InAuSb2 (R3m)

This crystal was modelled from InGaSb2 (R3m; itself made from GaSb by substitution) by replacing Ga by Au.

How was it computed?
PBE: plane-wave DFT (Quantum ESPRESSO), gave the structure
PET-OMat-S: machine-learned potential, relaxed for itself

Computing times, on virtual CPUs of a shared server
Method | k-points | One run
PBE (Quantum ESPRESSO) | 9×9×9 | 3.2 min on 8 CPUs
PET-OMat-S | n/a | under 1 s on 1 CPU
One run is the wall time to compute the 4-atom cell from scratch, at fixed geometry with those k-points, plus any analysis of its bands, orbitals and charges, which differs between methods.

The density of states is a broadened average over interpolated bands, and can be 20% or more from the value at the Fermi level itself. The Fermi velocity is from interpolated bands, which at times puts it 10 to 20% too low.

Where are the atoms?
The crystal is trigonal (R3m). Its primitive cell in fractional coordinates:
a, b, c = 4.54, 4.54, 7.851 Å; α, β, γ = 106.81°, 106.81°, 60°
Au 0.5027 0.5027 0.5082
In 0.9983 0.9983 0.9948
Sb 0.3804 0.3804 0.1412
Sb 0.8686 0.8686 0.6059

What does the calculation predict?
Property | Method and value
Formation energy (eV/atom) | PBE gives 0.050, PET-OMat-S gives 0.025
Volume per atom (Å³) | PBE gives 33.03, PET-OMat-S gives 32.96
Bulk modulus (GPa) | PET-OMat-S gives 43
Density of states at E_F (states/eV per atom) | PBE gives 0.66
Mean Fermi velocity (10⁵ m/s) | PBE gives 5.7

It has no band gap in PBE.

What is known of its stability?
At 0 K, PET-OMat-S finds no imaginary vibration in a supercell of 32 atoms. In PBE it is unstable against its elements.